Crystal record: Ba2In2O5 (P4/mmm)

The starting structure is a calculated one from the Open Quantum Materials Database.

We optimised the atoms and lattice with plane-wave HSE06 in our DFT code, keeping the symmetry. We then ran the hybrid DD-PBE0+SOC (our DFT code) and RPA@r2SCAN (VASP) on the result. For comparison we relaxed it with r2SCAN (our DFT code).

Computing times, on virtual CPUs of a shared AMD EPYC server
Method | k-points | One run
HSE06 (our DFT code) | 7×7×3 | 58 s on 2 CPUs
r2SCAN (our DFT code) | 7×7×3 | 35 s on 1 CPU
MS2 (GPAW) | 7×7×3 | not given
SCAN+rVV10 (VASP) | 7×7×3 | not given
DD-PBE0+SOC (our DFT code) | 4×4×2 | 5.2 min on 2 CPUs
RPA@r2SCAN (VASP) | n/a | not given
One run is the wall time to compute the 9-atom cell from scratch, at fixed geometry with those k-points, plus any analysis of its bands, orbitals and charges, which differs between methods. One run of DD-PBE0+SOC (our DFT code) leaves out the run for its permittivity. The RPA's time for a cell covers about twenty starts of its program, on the primitive cell and several k-meshes, which count as one run.

The RPA's numerical error is about 5 meV per atom in a crystal with a clear gap and 15 in one without, or at times three times that, so it doesn't resolve smaller differences. DD-PBE0 is a dielectric-dependent global hybrid on PBE, whose share of exact exchange is 1/ε∞. By the cell's electronic permittivity in r2SCAN, 1/ε∞ is 22.4%.

The crystal is tetragonal (P4/mmm). Its primitive cell in fractional coordinates:
a, b, c = 4.198, 4.198, 8.378 Å; α, β, γ = 90°, 90°, 90°
O 0.5 0.5 0
O 0 0.5 0.2848
O 0 0.5 0.7152
O 0.5 0 0.2848
O 0.5 0 0.7152
In 0.5 0.5 0.2454
In 0.5 0.5 0.7546
Ba 0 0 0
Ba 0 0 0.5

At 0 K, HSE06 finds no imaginary vibration at the zone centre, though the machine-learned potential MACE-MPA-0 finds it unstable, with imaginary vibration in a supercell of 36 atoms (down to 73i cm⁻¹).

Band gap (eV): HSE06 gives 1.51, r2SCAN gives 0.73, DD-PBE0+SOC gives 2.00
Formation energy (eV/atom): HSE06 gives −2.056, r2SCAN gives −2.274, RPA@r2SCAN gives −2.300
Volume per atom (Å³): HSE06 gives 16.41, r2SCAN gives 16.46
Harmonic-mean electron mass (m_e): r2SCAN gives 0.216
Highest TO phonon at Γ (cm⁻¹): HSE06 gives 716, r2SCAN gives 713

In HSE06 the gap is indirect. Local-orbital AM05 in the program SIESTA disagrees on the band gap, giving 0.13 eV.